Relaxed structures: TiPd4Al3

Films of TiPd4Al3 with (11-20) faces were cut to different thicknesses. Each has the bulk's composition, and bare surfaces. Indices refer to the conventional cell of the ordered crystal (R-3m). On the cubic axes of the simpler crystal in which Al and Ti aren't told apart, (11-20) is of the type {110}. The in-plane lattice was held at the bulk's, and all atoms relaxed.

TiPd4Al3 (R-3m), relaxed in PBEsol:
{"group": "R-3m", "cell": {"a": 4.343, "c": 21.189}, "sites": [["Al", "3b", 0, 0, 0.5], ["Al", "6c", 0, 0, 0.25], ["Pd", "6c", 0, 0, 0.126], ["Pd", "6c", 0, 0, 0.3744], ["Ti", "3a", 0, 0, 0]]}

The (11-20) surface of TiPd4Al3 (R-3m), 4.3 Å film, relaxed in r2SCAN:
16
Lattice="7.5249 -0.0005 0 -2.5269 7.1182 0 0 0 15.1717" pbc="T T F"
Al 1.24 1.828 6.537
Al 3.759 5.29 6.537
Al 3.762 0 6.554
Pd 6.282 0.831 6.556
Pd 3.772 2.638 6.551
Ti -1.263 3.559 6.557
Pd 1.226 4.48 6.551
Pd -1.284 6.287 6.556
Ti 0 0 8.614
Pd 2.49 0.92 8.621
Al 5.022 1.73 8.635
Pd -0.021 2.727 8.616
Al 2.499 3.559 8.617
Pd 5.019 4.39 8.616
Al -0.024 5.387 8.635
Pd 2.509 6.197 8.621

The (11-20) surface of TiPd4Al3 (R-3m), 4.3 Å film, relaxed in PBEsol:
16
Lattice="7.4943 -0.0005 0 -2.5167 7.0894 0 0 0 15.1717" pbc="T T F"
Al 3.747 0 6.523
Al 1.229 1.816 6.519
Al 3.749 5.273 6.519
Pd 6.249 0.831 6.567
Pd 3.75 2.633 6.569
Ti -1.258 3.545 6.56
Pd 1.227 4.456 6.569
Pd -1.272 6.258 6.567
Ti 0 0 8.611
Pd 2.486 0.911 8.603
Pd -0.013 2.713 8.604
Al 2.489 3.544 8.649
Pd 4.991 4.376 8.604
Pd 2.492 6.178 8.603
Al 5.007 1.729 8.653
Al -0.029 5.36 8.653

The (11-20) surface of TiPd4Al3 (R-3m), 6.5 Å film, relaxed in r2SCAN:
24
Lattice="7.5249 -0.0005 0 -2.5269 7.1182 0 0 0 17.3434" pbc="T T F"
Ti -1.263 3.559 6.414
Al 3.762 0 6.54
Al 1.199 1.807 6.483
Al 3.799 5.31 6.483
Pd 6.233 0.872 6.613
Pd 3.713 2.661 6.638
Pd 1.285 4.456 6.638
Pd -1.235 6.246 6.613
Ti 0 0 8.672
Pd 2.438 0.958 8.672
Al 4.975 1.736 8.672
Pd -0.111 2.728 8.672
Al 2.499 3.559 8.672
Pd 5.109 4.39 8.672
Al 0.023 5.381 8.672
Pd 2.56 6.16 8.672
Pd 6.233 0.872 10.731
Pd 3.713 2.661 10.706
Pd 1.285 4.456 10.706
Pd -1.235 6.246 10.731
Al 3.762 0 10.803
Al 1.199 1.807 10.86
Ti -1.263 3.559 10.929
Al 3.799 5.31 10.86

The (11-20) surface of TiPd4Al3 (R-3m), 6.5 Å film, relaxed in PBEsol:
24
Lattice="7.4943 -0.0005 0 -2.5167 7.0894 0 0 0 17.3434" pbc="T T F"
Ti -1.258 3.545 6.424
Al 3.747 0 6.521
Al 1.188 1.798 6.487
Al 3.79 5.29 6.487
Pd 6.204 0.869 6.621
Pd 3.699 2.647 6.645
Pd 1.279 4.442 6.645
Pd -1.227 6.219 6.621
Ti 0 0 8.672
Pd 2.434 0.948 8.672
Al 4.96 1.732 8.672
Pd -0.11 2.715 8.672
Al 2.489 3.544 8.672
Pd 5.087 4.374 8.672
Al 0.018 5.357 8.672
Pd 2.544 6.141 8.672
Pd 6.204 0.869 10.723
Pd 3.699 2.647 10.699
Pd 1.279 4.442 10.699
Pd -1.227 6.219 10.723
Al 3.747 0 10.822
Al 1.188 1.798 10.856
Ti -1.258 3.545 10.92
Al 3.79 5.29 10.856

The (11-20) surface of TiPd4Al3 (R-3m), 8.7 Å film, relaxed in r2SCAN:
32
Lattice="7.5249 -0.0005 0 -2.5269 7.1182 0 0 0 19.5152" pbc="T T F"
Ti -1.263 3.559 6.42
Al 3.762 0 6.512
Al 1.243 1.802 6.496
Al 3.755 5.316 6.496
Pd 6.235 0.873 6.579
Pd 3.722 2.658 6.644
Pd 1.276 4.46 6.644
Pd -1.237 6.245 6.579
Ti 0 0 8.61
Al 5.015 1.748 8.64
Al -0.017 5.37 8.64
Pd 2.478 0.924 8.74
Pd -0.054 2.704 8.681
Al 2.499 3.559 8.687
Pd 5.052 4.414 8.681
Pd 2.52 6.193 8.74
Al 3.762 0 10.828
Pd 6.315 0.855 10.834
Pd 3.783 2.634 10.775
Pd 1.215 4.484 10.775
Pd -1.317 6.263 10.834
Al 1.246 1.811 10.875
Ti -1.263 3.559 10.905
Al 3.752 5.307 10.875
Pd 2.54 0.901 12.872
Pd 0.027 2.686 12.936
Pd 4.971 4.432 12.936
Pd 2.458 6.217 12.872
Al 5.018 1.757 13.02
Al 2.499 3.559 13.004
Al -0.02 5.361 13.02
Ti 0 0 13.095

The (11-20) surface of TiPd4Al3 (R-3m), 8.7 Å film, relaxed in PBEsol:
32
Lattice="7.4943 -0.0005 0 -2.5167 7.0894 0 0 0 19.5152" pbc="T T F"
Ti -1.258 3.545 6.436
Al 3.747 0 6.498
Al 1.227 1.795 6.499
Al 3.751 5.294 6.499
Pd 6.206 0.868 6.591
Pd -1.228 6.221 6.591
Pd 3.708 2.643 6.658
Pd 1.269 4.446 6.658
Ti 0 0 8.613
Pd 2.471 0.92 8.738
Al 5.003 1.743 8.653
Pd -0.052 2.695 8.685
Al 2.489 3.544 8.695
Pd 5.029 4.394 8.685
Al -0.025 5.346 8.653
Pd 2.507 6.169 8.738
Al 3.747 0 10.82
Pd 6.288 0.849 10.83
Pd 3.765 2.624 10.778
Pd 1.213 4.464 10.778
Pd -1.31 6.239 10.83
Al 1.233 1.801 10.862
Ti -1.258 3.545 10.902
Al 3.744 5.288 10.862
Pd 2.528 0.901 12.857
Pd 0.03 2.676 12.924
Pd 4.947 4.413 12.924
Pd 2.45 6.188 12.857
Al 5.009 1.749 13.016
Al 2.489 3.544 13.017
Al -0.031 5.34 13.016
Ti 0 0 13.079

The (11-20) surface of TiPd4Al3 (R-3m), 10.9 Å film, relaxed in r2SCAN:
40
Lattice="7.5249 -0.0005 0 -2.5269 7.1182 0 0 0 21.6869" pbc="T T F"
Ti -1.263 3.559 6.398
Al 3.762 0 6.513
Al 1.249 1.805 6.487
Al 3.749 5.313 6.487
Pd 6.235 0.869 6.575
Pd 3.722 2.656 6.635
Pd 1.276 4.462 6.635
Pd -1.237 6.249 6.575
Ti 0 0 8.609
Al 4.991 1.752 8.644
Al 0.007 5.366 8.644
Pd 2.48 0.923 8.742
Pd -0.075 2.698 8.652
Al 2.499 3.559 8.685
Pd 5.074 4.42 8.652
Pd 2.518 6.195 8.742
Al 3.762 0 10.843
Pd 6.24 0.884 10.843
Al 1.199 1.785 10.843
Pd 3.734 2.675 10.843
Ti -1.263 3.559 10.843
Pd 1.264 4.443 10.843
Al 3.799 5.332 10.843
Pd -1.242 6.234 10.843
Pd 2.48 0.923 12.945
Pd 2.518 6.195 12.945
Al 4.991 1.752 13.043
Pd -0.075 2.698 13.035
Al 2.499 3.559 13.002
Pd 5.074 4.42 13.035
Al 0.007 5.366 13.043
Ti 0 0 13.077
Pd 6.235 0.869 15.111
Pd 3.722 2.656 15.052
Pd 1.276 4.462 15.052
Pd -1.237 6.249 15.111
Al 3.762 0 15.173
Al 1.249 1.805 15.2
Al 3.749 5.313 15.2
Ti -1.263 3.559 15.288

The (11-20) surface of TiPd4Al3 (R-3m), 10.9 Å film, relaxed in PBEsol:
40
Lattice="7.4943 -0.0005 0 -2.5167 7.0894 0 0 0 21.6869" pbc="T T F"
Ti -1.258 3.545 6.418
Al 3.747 0 6.504
Al 1.232 1.797 6.494
Al 3.746 5.292 6.494
Pd 6.206 0.865 6.593
Pd -1.228 6.224 6.593
Pd 3.708 2.641 6.654
Pd 1.27 4.448 6.654
Ti 0 0 8.618
Pd 2.471 0.918 8.745
Al 4.979 1.747 8.658
Pd -0.072 2.689 8.659
Al 2.489 3.544 8.695
Pd 5.05 4.4 8.659
Al -0.001 5.342 8.658
Pd 2.506 6.171 8.745
Al 3.747 0 10.843
Pd 6.209 0.878 10.843
Al 1.183 1.773 10.843
Pd 3.714 2.661 10.843
Ti -1.258 3.545 10.843
Pd 1.264 4.428 10.843
Al 3.794 5.316 10.843
Pd -1.232 6.211 10.843
Pd 2.471 0.918 12.942
Pd 2.506 6.171 12.942
Al 4.979 1.747 13.029
Pd -0.072 2.689 13.028
Al 2.489 3.544 12.992
Pd 5.05 4.4 13.028
Al -0.001 5.342 13.029
Ti 0 0 13.069
Pd 3.708 2.641 15.033
Pd 1.27 4.448 15.033
Pd 6.206 0.865 15.094
Pd -1.228 6.224 15.094
Al 3.747 0 15.183
Al 1.232 1.797 15.193
Al 3.746 5.292 15.193
Ti -1.258 3.545 15.269
